Relaxed structures: GeO2

Biaxial strain was applied to GeO2 in the (001) plane. Positive strain is tensile. The atoms and the rest of the lattice relaxed, so that the only stress is the imposed one.

GeO2 (P42/mnm), relaxed in AM05 (SIESTA):
{"group": "P4_2/mnm", "cell": {"a": 4.459, "c": 2.923}, "sites": [["Ge", "2a", 0, 0, 0], ["O", "4f", 0.1932, 0.8068, 0.5]]}

GeO2 (P42/mnm), -1% biaxial strain in the (001) plane, relaxed in r2SCAN (GPAW):
{"group": "P4_2/mnm", "cell": {"a": 4.373, "c": 2.892}, "sites": [["Ge", "2a", 0, 0, 0], ["O", "4f", 0.1946, 0.8054, 0.5]]}

GeO2 (P42/mnm), -1% biaxial strain in the (001) plane, relaxed in AM05 (SIESTA):
{"group": "P4_2/mnm", "cell": {"a": 4.414, "c": 2.942}, "sites": [["Ge", "2a", 0, 0, 0], ["O", "4f", 0.1938, 0.8062, 0.5]]}

GeO2 (P42/mnm), -0.5% biaxial strain in the (001) plane, relaxed in PBE (GPAW):
{"group": "P4_2/mnm", "cell": {"a": 4.465, "c": 2.92}, "sites": [["Ge", "2a", 0, 0, 0], ["O", "4f", 0.1935, 0.8065, 0.5]]}

GeO2 (P42/mnm), -0.5% biaxial strain in the (001) plane, relaxed in r2SCAN (GPAW):
{"group": "P4_2/mnm", "cell": {"a": 4.395, "c": 2.883}, "sites": [["Ge", "2a", 0, 0, 0], ["O", "4f", 0.1943, 0.8057, 0.5]]}

GeO2 (P42/mnm), -0.5% biaxial strain in the (001) plane, relaxed in AM05 (SIESTA):
{"group": "P4_2/mnm", "cell": {"a": 4.437, "c": 2.932}, "sites": [["Ge", "2a", 0, 0, 0], ["O", "4f", 0.1935, 0.8065, 0.5]]}

GeO2 (P42/mnm), +0.5% biaxial strain in the (001) plane, relaxed in r2SCAN (GPAW):
{"group": "P4_2/mnm", "cell": {"a": 4.439, "c": 2.865}, "sites": [["Ge", "2a", 0, 0, 0], ["O", "4f", 0.1937, 0.8063, 0.5]]}

GeO2 (P42/mnm), +0.5% biaxial strain in the (001) plane, relaxed in AM05 (SIESTA):
{"group": "P4_2/mnm", "cell": {"a": 4.481, "c": 2.914}, "sites": [["Ge", "2a", 0, 0, 0], ["O", "4f", 0.1929, 0.8071, 0.5]]}

GeO2 (P42/mnm), +1% biaxial strain in the (001) plane, relaxed in AM05 (SIESTA):
{"group": "P4_2/mnm", "cell": {"a": 4.504, "c": 2.905}, "sites": [["Ge", "2a", 0, 0, 0], ["O", "4f", 0.1925, 0.8075, 0.5]]}

GeO2 (P42/mnm), +1% biaxial strain in the (001) plane, other dimensions held, relaxed in PBE (GPAW):
{"group": "P4_2/mnm", "cell": {"a": 4.533, "c": 2.911}, "sites": [["Ge", "2a", 0, 0, 0], ["O", "4f", 0.1923, 0.8077, 0.5]]}

GeO2 (P42/mnm), +1% biaxial strain in the (001) plane, other dimensions held, relaxed in r2SCAN (GPAW):
{"group": "P4_2/mnm", "cell": {"a": 4.461, "c": 2.874}, "sites": [["Ge", "2a", 0, 0, 0], ["O", "4f", 0.1932, 0.8068, 0.5]]}

GeO2 (P42/mnm), +1% biaxial strain in the (001) plane, other dimensions held, relaxed in AM05 (SIESTA):
{"group": "P4_2/mnm", "cell": {"a": 4.504, "c": 2.923}, "sites": [["Ge", "2a", 0, 0, 0], ["O", "4f", 0.1924, 0.8076, 0.5]]}
